Relaxed structures: SnCdTe2

One point defect at a time was put into SnCdTe2: Cd vacancy; Te vacancy; Sn interstitial. The perfect cell has 28 atoms. Its lattice was held, and the atoms relaxed.

A neutral Cd vacancy in SnCdTe2 (R-3m), 28-atom cell, relaxed in PBEsol (VASP):
{"group": "R-3", "cell": {"a": 11.549, "c": 21.045}, "sites": [["Cd", "18f", 0.052, 0.2421, 0.1668], ["Sn", "3a", 0, 0, 0], ["Sn", "18f", 0.0393, 0.2377, 0.6682], ["Te", "6c", 0, 0, 0.2467], ["Te", "18f", 0.0487, 0.2377, 0.9125], ["Te", "18f", 0.0495, 0.2409, 0.4202]]}

A neutral Te vacancy in SnCdTe2 (R-3m), 28-atom cell, relaxed in PBEsol (VASP):
27
Lattice="-2.1825 6.3005 -7.015 4.3651 5.0404 7.015 6.5476 -1.2601 -7.015" pbc="T T T"
Te 4.28 4.837 -8.825
Sn 2.133 6.28 -7.03
Sn 6.474 6.168 -6.943
Sn 5.091 2.926 -6.591
Te 8.706 7.505 -5.252
Te 4.383 0.106 -5.208
Te 2.294 3.745 -5.221
Te -0.077 7.55 -5.2
Te 4.307 7.584 -5.224
Cd 0.023 5.002 -3.602
Cd 6.504 8.823 -3.607
Cd 2.175 1.268 -3.508
Cd 4.238 5.121 -3.454
Cd 2.125 8.838 -3.539
Cd 8.789 5.062 -3.367
Cd 6.478 1.08 -3.34
Te 6.482 6.19 -2.015
Te 4.333 10.079 -1.857
Te 8.598 2.429 -1.826
Te -0.01 2.569 -1.797
Te 4.267 2.583 -1.774
Te 2.097 6.357 -1.823
Sn 4.364 7.55 -0.056
Sn 6.508 3.841 -0.003
Sn 10.886 3.765 -0.014
Sn 2.078 3.869 0.077
Te 4.289 5.078 1.885

A neutral Sn interstitial in SnCdTe2 (R-3m), 28-atom cell, relaxed in PBEsol (VASP):
{"group": "R3", "cell": {"a": 11.549, "c": 21.045}, "sites": [["Cd", "3a", 0, 0, 0.8263], ["Cd", "9b", 0.0381, 0.2301, 0.449], ["Cd", "9b", 0.1376, 0.7057, 0.7854], ["Sn", "3a", 0, 0, 0.2843], ["Sn", "3a", 0, 0, 0.6965], ["Sn", "9b", 0.0616, 0.2378, 0.9483], ["Sn", "9b", 0.1494, 0.7287, 0.2822], ["Te", "3a", 0, 0, 0.0347], ["Te", "3a", 0, 0, 0.5194], ["Te", "9b", 0.0478, 0.2348, 0.1973], ["Te", "9b", 0.0502, 0.4416, 0.3736], ["Te", "9b", 0.1334, 0.7055, 0.034], ["Te", "9b", 0.1349, 0.7303, 0.5294]]}
